Magnetic moments of Eu4CaO5 (I4/m)

The starting structure is Materials Project mp-1178520.

Method
VASP relaxed the atoms and the lattice in PBE+U, with PBE PAW potentials (O, Ca_pv, Eu), a 520 eV cutoff, Gaussian smearing of 0.05 eV, U = 6 eV on Eu f and 5×5×5 k-points along the computed cell's own vectors. The spins are collinear and spin–orbit coupling is left out, so no moment has an orbital part. An atom's moment is the part within a sphere round it, so the atoms' moments needn't add up to the cell's. In a test, a search of spin orders like the one below ended with antiparallel spins for three in four known antiferromagnets, and with parallel ones for seven in eight ferromagnets.

Computing times, on virtual CPUs of a shared Intel Xeon server
Method | k-points | Work | Runs | Total CPU time
PBE+U (VASP) | 5×5×5 | 1 cell of 10 atoms, relaxed | 6 | 20 h
A total includes any relaxation, mostly from another method's geometry, and further runs for band edges, spin states, other properties or references, whose cells and meshes can differ.

The PBE+U formation energy is against the pure elements, each relaxed by the same method. It includes the fitted corrections of Wang et al. (2021) that the Materials Project uses: −0.687 eV for each O. In a test on known compounds, such values lay typically 0.05 eV per atom from measured enthalpies, and over 0.18 in one case of ten. It doesn't show whether the crystal is stable against other compounds.

Structure
The crystal is tetragonal, I4/m (No. 87), with a = 8.067 Å, c = 5.115 Å. These and the sites are of the conventional cell, and the computed one has 10 atoms.

Element | Site | Position | Spin moment in PBE+U (μB)
O | 2b | 0, 0, 1/2 | −0.06
O | 8h | 0.2897, 0.0964, 0 | −0.08
Ca | 2a | 0, 0, 0 | 0.04
Eu | 8h | 0.2015, 0.3995, 0 | 6.72

Results
Net spin moment of the 10-atom cell: PBE+U gives 28.00 μB
Formation energy: PBE+U gives −3.092 eV/atom
Volume: PBE+U gives 16.65 Å³ per atom

In PBE+U the state given has parallel spins, and a gap at the computed k-points. Its spins started with sizes of 7 μB on Eu. The crystal was first relaxed from a start with parallel spins, and two other patterns of signs were then tried at that geometry. The first state is the one given. The nearest other had antiparallel spins that cancel, and lay 17 meV per atom of Eu above it. An order that wasn't tried may lie lower. The relaxation kept the symmetry of the atoms and their starting spins. Any distortions of under 0.02 Å were then averaged out.